Relaxed structures: GaAlAsSb

Biaxial strain was applied to GaAlAsSb in the (10-10) plane. Positive strain is tensile. Indices refer to the conventional cell of the ordered crystal (R3m). The atoms and the rest of the lattice relaxed, so that the only stress is the imposed one.

GaAlAsSb (R3m), -2% biaxial strain in the (10-10) plane, relaxed in PBEsol (GPAW):
{"group": "Cm", "cell": {"a": 7.326, "b": 4.089, "c": 7.153, "beta": 110.58}, "sites": [["Al", "2a", 0.0061, 0, 0.0174], ["As", "2a", 0.3717, 0, 0.1211], ["Ga", "2a", 0.4977, 0, 0.4862], ["Sb", "2a", 0.3745, 0.5, 0.6254]]}

GaAlAsSb (R3m), -1% biaxial strain in the (10-10) plane, relaxed in PBEsol (GPAW):
{"group": "Cm", "cell": {"a": 7.276, "b": 4.131, "c": 7.198, "beta": 109.98}, "sites": [["Al", "2a", 0.0058, 0, 0.0164], ["As", "2a", 0.3732, 0, 0.1223], ["Ga", "2a", 0.4962, 0, 0.4856], ["Sb", "2a", 0.3748, 0.5, 0.6257]]}

GaAlAsSb (R3m), +1% biaxial strain in the (10-10) plane, relaxed in PBEsol (GPAW):
{"group": "Cm", "cell": {"a": 7.182, "b": 4.214, "c": 7.294, "beta": 108.87}, "sites": [["Al", "2a", 0.0047, 0, 0.0149], ["As", "2a", 0.3755, 0, 0.1242], ["Ga", "2a", 0.4939, 0, 0.4846], ["Sb", "2a", 0.3758, 0.5, 0.6262]]}

GaAlAsSb (R3m), +2% biaxial strain in the (10-10) plane, relaxed in PBEsol (GPAW):
{"group": "Cm", "cell": {"a": 7.138, "b": 4.256, "c": 7.343, "beta": 108.34}, "sites": [["Al", "2a", 0.0042, 0, 0.0143], ["As", "2a", 0.3765, 0, 0.1251], ["Ga", "2a", 0.4929, 0, 0.4842], ["Sb", "2a", 0.3763, 0.5, 0.6264]]}

GaAlAsSb (R3m), +2% biaxial strain in the (10-10) plane, other dimensions held, relaxed in PBEsol (GPAW):
{"group": "Cm", "cell": {"a": 7.227, "b": 4.256, "c": 7.375, "beta": 109.07}, "sites": [["Al", "2a", 0.0042, 0, 0.0146], ["As", "2a", 0.3757, 0, 0.1248], ["Ga", "2a", 0.4938, 0, 0.4848], ["Sb", "2a", 0.3762, 0.5, 0.6258]]}
